Relaxed structures: NbCuTe2

Films of NbCuTe2 with (001) faces were cut to different thicknesses. Each has the bulk's composition, and bare surfaces. The in-plane lattice was held at the bulk's, and all atoms relaxed.

NbCuTe2 (P21/m), relaxed in r2SCAN+SOC:
{"group": "P2_1/m", "cell": {"a": 6.784, "b": 3.853, "c": 7.316, "beta": 108.35}, "sites": [["Cu", "2e", 0.1033, 0.75, 0.0921], ["Nb", "2e", 0.3264, 0.75, 0.5062], ["Te", "2e", 0.0059, 0.25, 0.2911], ["Te", "2e", 0.4942, 0.25, 0.7866]]}

The (001) surface of NbCuTe2 (P21/m), 6.9 Å film, relaxed in r2SCAN:
8
Lattice="6.7842 0 0 0 3.8548 0 0 0 18.6133" pbc="T T F"
Cu 0.482 2.891 6.782
Te 2.965 2.891 7.206
Te 6.144 0.964 7.888
Nb 3.451 0.964 9.202
Nb 1.125 2.891 9.411
Te 5.217 2.891 10.725
Te 1.612 0.964 11.407
Cu 4.094 0.964 11.832

The (001) surface of NbCuTe2 (P21/m), 6.9 Å film, relaxed in PBEsol:
8
Lattice="6.6796 0 0 0 3.7663 0 0 0 18.6133" pbc="T T F"
Cu 0.472 2.825 6.751
Te 2.93 2.825 7.211
Te 6.021 0.942 7.91
Nb 3.405 0.942 9.218
Nb 1.101 2.825 9.395
Te 5.164 2.825 10.703
Te 1.575 0.942 11.403
Cu 4.034 0.942 11.862

The (001) surface of NbCuTe2 (P21/m), 6.9 Å film, relaxed in r2SCAN+SOC:
8
Lattice="6.7836 0 0 0 3.8528 0 0 0 18.6133" pbc="T T F"
Cu 0.484 2.89 6.779
Te 2.965 2.89 7.205
Te 6.142 0.963 7.886
Nb 3.45 0.963 9.203
Nb 1.126 2.89 9.41
Te 5.217 2.89 10.727
Te 1.611 0.963 11.408
Cu 4.092 0.963 11.834

The (001) surface of NbCuTe2 (P21/m), 13.8 Å film, relaxed in r2SCAN:
16
Lattice="6.7842 0 0 0 3.8548 0 0 0 25.4905" pbc="T T F"
Cu 0.532 2.891 6.739
Te 3.013 2.891 7.192
Te 6.175 0.964 7.843
Nb 3.512 0.964 9.199
Nb 1.155 2.891 9.355
Te 5.201 2.891 10.715
Te 1.665 0.964 11.284
Cu 4.121 0.964 12.093
Cu 5.032 2.891 13.397
Te 0.704 2.891 14.206
Te 3.952 0.964 14.775
Nb 1.213 0.964 16.136
Nb 5.641 2.891 16.292
Te 2.978 2.891 17.647
Te 6.14 0.964 18.298
Cu 1.837 0.964 18.752

The (001) surface of NbCuTe2 (P21/m), 13.8 Å film, relaxed in PBEsol:
16
Lattice="6.6796 0 0 0 3.7663 0 0 0 25.4905" pbc="T T F"
Cu 0.48 2.825 6.743
Te 2.936 2.825 7.227
Te 6.013 0.942 7.894
Nb 3.423 0.942 9.242
Nb 1.086 2.825 9.376
Te 5.124 2.825 10.714
Te 1.589 0.942 11.327
Cu 4.024 0.942 12.102
Cu 4.987 2.825 13.388
Te 0.743 2.825 14.164
Te 3.888 0.942 14.776
Nb 1.246 0.942 16.114
Nb 5.589 2.825 16.249
Te 2.999 2.825 17.597
Te 6.075 0.942 18.263
Cu 1.852 0.942 18.748

The (001) surface of NbCuTe2 (P21/m), 13.8 Å film, relaxed in r2SCAN+SOC:
16
Lattice="6.7836 0 0 0 3.8528 0 0 0 25.4905" pbc="T T F"
Cu 0.534 2.89 6.733
Te 3.015 2.89 7.188
Te 6.175 0.963 7.84
Nb 3.511 0.963 9.196
Nb 1.157 2.89 9.351
Te 5.201 2.89 10.714
Te 1.665 0.963 11.282
Cu 4.12 0.963 12.093
Cu 5.032 2.89 13.397
Te 0.704 2.89 14.208
Te 3.951 0.963 14.777
Nb 1.211 0.963 16.14
Nb 5.641 2.89 16.294
Te 2.977 2.89 17.651
Te 6.137 0.963 18.302
Cu 1.834 0.963 18.757

The (001) surface of NbCuTe2 (P21/m), 20.6 Å film, relaxed in r2SCAN:
24
Lattice="6.7842 0 0 0 3.8548 0 0 0 32.3677" pbc="T T F"
Cu 0.582 2.891 6.71
Te 3.062 2.891 7.165
Te 6.224 0.964 7.815
Nb 3.557 0.964 9.171
Nb 1.201 2.891 9.327
Te 5.25 2.891 10.685
Te 1.707 0.964 11.256
Cu 4.163 0.964 12.062
Cu 5.108 2.891 13.354
Te 0.776 2.891 14.196
Te 3.999 0.964 14.736
Nb 1.275 0.964 16.14
Nb 5.67 2.891 16.228
Te 2.946 2.891 17.631
Te 6.169 0.964 18.172
Cu 1.837 0.964 19.014
Cu 2.782 2.891 20.305
Te 5.238 2.891 21.111
Te 1.695 0.964 21.683
Nb 5.744 0.964 23.041
Nb 3.388 2.891 23.196
Te 0.721 2.891 24.553
Te 3.882 0.964 25.202
Cu 6.363 0.964 25.658

The (001) surface of NbCuTe2 (P21/m), 20.6 Å film, relaxed in PBEsol:
24
Lattice="6.6796 0 0 0 3.7663 0 0 0 32.3677" pbc="T T F"
Cu 0.465 2.825 6.745
Te 2.921 2.825 7.229
Te 5.997 0.942 7.895
Nb 3.408 0.942 9.243
Nb 1.072 2.825 9.378
Te 5.113 2.825 10.713
Te 1.572 0.942 11.328
Cu 4.009 0.942 12.102
Cu 5.006 2.825 13.377
Te 0.762 2.825 14.181
Te 3.886 0.942 14.766
Nb 1.263 0.942 16.141
Nb 5.575 2.825 16.227
Te 2.951 2.825 17.602
Te 6.076 0.942 18.187
Cu 1.832 0.942 18.991
Cu 2.829 2.825 20.265
Te 5.266 2.825 21.039
Te 1.725 0.942 21.654
Nb 5.766 0.942 22.99
Nb 3.43 2.825 23.124
Te 0.841 2.825 24.472
Te 3.916 0.942 25.138
Cu 6.373 0.942 25.623

The (001) surface of NbCuTe2 (P21/m), 20.6 Å film, relaxed in r2SCAN+SOC:
24
Lattice="6.7836 0 0 0 3.8528 0 0 0 32.3677" pbc="T T F"
Cu 0.583 2.89 6.701
Te 3.064 2.89 7.157
Te 6.224 0.963 7.808
Nb 3.557 0.963 9.165
Nb 1.203 2.89 9.318
Te 5.251 2.89 10.68
Te 1.707 0.963 11.251
Cu 4.162 0.963 12.06
Cu 5.108 2.89 13.351
Te 0.776 2.89 14.194
Te 3.998 0.963 14.735
Nb 1.274 0.963 16.14
Nb 5.671 2.89 16.228
Te 2.947 2.89 17.633
Te 6.168 0.963 18.174
Cu 1.837 0.963 19.017
Cu 2.782 2.89 20.308
Te 5.237 2.89 21.117
Te 1.693 0.963 21.687
Nb 5.741 0.963 23.049
Nb 3.388 2.89 23.203
Te 0.721 2.89 24.56
Te 3.88 0.963 25.211
Cu 6.361 0.963 25.667
